Relaxed structures: HfZr2TiN4

One point defect at a time was put into HfZr2TiN4: N vacancy (site 3 of 4); Zr vacancy (site 2 of 2). The perfect cell has 32 atoms. Its lattice was held, and the atoms relaxed.

A neutral N vacancy (site 3 of 4) in HfZr2TiN4 (Pmm2), 32-atom cell, relaxed in r2SCAN (VASP):
{"group": "Fmm2", "cell": {"a": 9.003, "b": 12.701, "c": 12.716}, "sites": [["Hf", "8b", 0.25, 0.25, 0.2526], ["Hf", "8d", 0.2418, 0, 0.7524], ["N", "4a", 0, 0, 0.4916], ["N", "4a", 0, 0, 0.755], ["N", "4a", 0, 0, 0.9928], ["N", "8c", 0, 0.2488, 0.9948], ["N", "8c", 0, 0.2496, 0.7549], ["N", "16e", 0.2496, 0.125, 0.3713], ["N", "16e", 0.2496, 0.126, 0.6287], ["Ti", "8c", 0, 0.1256, 0.8764], ["Ti", "8c", 0, 0.1298, 0.381], ["Zr", "8b", 0.25, 0.25, 0.4974], ["Zr", "8c", 0, 0.1248, 0.623], ["Zr", "8c", 0, 0.126, 0.1227], ["Zr", "8d", 0.2498, 0, 0.4975]]}

A neutral N vacancy (site 3 of 4) in HfZr2TiN4 (Pmm2), 32-atom cell, relaxed in PBEsol (VASP):
{"group": "Fmm2", "cell": {"a": 8.942, "b": 12.614, "c": 12.63}, "sites": [["Hf", "8b", 0.25, 0.25, 0.2525], ["Hf", "8d", 0.2405, 0, 0.7524], ["N", "4a", 0, 0, 0.4907], ["N", "4a", 0, 0, 0.7555], ["N", "4a", 0, 0, 0.9935], ["N", "8c", 0, 0.2489, 0.9944], ["N", "8c", 0, 0.2494, 0.2553], ["N", "16e", 0.2484, 0.1247, 0.3717], ["N", "16e", 0.2494, 0.1251, 0.1283], ["Ti", "8c", 0, 0.1255, 0.8758], ["Ti", "8c", 0, 0.132, 0.3822], ["Zr", "8b", 0.25, 0.25, 0.4977], ["Zr", "8c", 0, 0.1248, 0.6237], ["Zr", "8c", 0, 0.1279, 0.1208], ["Zr", "8d", 0.2495, 0, 0.4975]]}

A neutral Zr vacancy (site 2 of 2) in HfZr2TiN4 (Pmm2), 32-atom cell, relaxed in r2SCAN (VASP):
{"group": "Fmm2", "cell": {"a": 9.003, "b": 12.701, "c": 12.716}, "sites": [["Hf", "4a", 0, 0, 0.0105], ["Hf", "4a", 0, 0, 0.4992], ["Hf", "8c", 0, 0.2499, 0.5022], ["N", "8b", 0.25, 0.25, 0.003], ["N", "8b", 0.25, 0.25, 0.2442], ["N", "8c", 0, 0.1253, 0.8789], ["N", "8c", 0, 0.1258, 0.6215], ["N", "8c", 0, 0.1276, 0.1202], ["N", "8c", 0, 0.1283, 0.3822], ["N", "8d", 0.2495, 0, 0.7441], ["N", "8d", 0.2499, 0, 0.5048], ["Ti", "16e", 0.2461, 0.1198, 0.1298], ["Zr", "4a", 0, 0, 0.747], ["Zr", "8c", 0, 0.2449, 0.2468], ["Zr", "16e", 0.2469, 0.122, 0.3701]]}

A neutral Zr vacancy (site 2 of 2) in HfZr2TiN4 (Pmm2), 32-atom cell, relaxed in PBEsol (VASP):
{"group": "Fmm2", "cell": {"a": 8.942, "b": 12.614, "c": 12.63}, "sites": [["Hf", "4a", 0, 0, 0.0093], ["Hf", "4a", 0, 0, 0.4992], ["Hf", "8c", 0, 0.25, 0.5023], ["N", "8b", 0.25, 0.25, 0.0037], ["N", "8b", 0.25, 0.25, 0.2437], ["N", "8c", 0, 0.1251, 0.8783], ["N", "8c", 0, 0.1256, 0.6221], ["N", "8c", 0, 0.1268, 0.1216], ["N", "8c", 0, 0.1277, 0.3811], ["N", "8d", 0.2498, 0, 0.2435], ["N", "8d", 0.2499, 0, 0.5052], ["Ti", "16e", 0.2453, 0.1202, 0.1292], ["Zr", "4a", 0, 0, 0.7471], ["Zr", "8c", 0, 0.2455, 0.2473], ["Zr", "16e", 0.2469, 0.1223, 0.3706]]}
